Cu4Zn3Al2 (P-3m1)

The starting structure is a calculated one from the Alexandria database (agm005633992).

How was it computed?
Structure relaxed by r2SCAN in our DFT code. Relaxed separately: PBEsol (our DFT code) and the machine-learned potential PET-OMat-S.

Computing times, on virtual CPUs of a shared AMD EPYC server
Method | k-points | One run
r2SCAN (our DFT code) | 9×9×4 | 44 s on 1 CPU
r2SCAN (VASP) | 9×9×4 | not given
PBEsol (our DFT code) | 9×9×4 | 28 s on 1 CPU
r2SCAN+rVV10 (our DFT code) | 9×9×4 | 27 s on 1 CPU
HSE06 (our DFT code) | 9×9×4 | 41 s on 6 CPUs
PET-OMat-S | n/a | under 1 s on 1 CPU
One run is the wall time to compute the 9-atom cell from scratch, at fixed geometry with those k-points, plus any analysis of its bands, orbitals and charges, which differs between methods.

The density of states is a broadened average over interpolated bands, and can be 20% or more from the value at the Fermi level itself.

Where are the atoms?
The crystal is trigonal, P-3m1 (No. 164), with a = 4.153 Å, c = 7.700 Å. Its sites are Al 2d (2/3, 1/3, 0.217); Cu 2c (0, 0, 0.333), 2d (1/3, 2/3, 0.111); Zn 1a (0, 0, 0), 2d (1/3, 2/3, 0.435).

What does the calculation predict?
Property | r2SCAN | PBEsol | PET-OMat-S
Formation energy (eV/atom) | −0.138 | −0.131 | −0.119
Volume per atom (Å³) | 12.78 | 12.69 | 13.20
Bulk modulus (GPa) | n/a | n/a | 113
Density of states at E_F (states/eV per atom) | 0.16 | 0.17 | n/a
Highest phonon at Γ (cm⁻¹) | n/a | 291 | 274

It has no band gap in r2SCAN. It has none in HSE06 either.

What is known of its stability?
At 0 K, PET-OMat-S finds it unstable, with imaginary vibration in a supercell of 36 atoms (down to 33i cm⁻¹).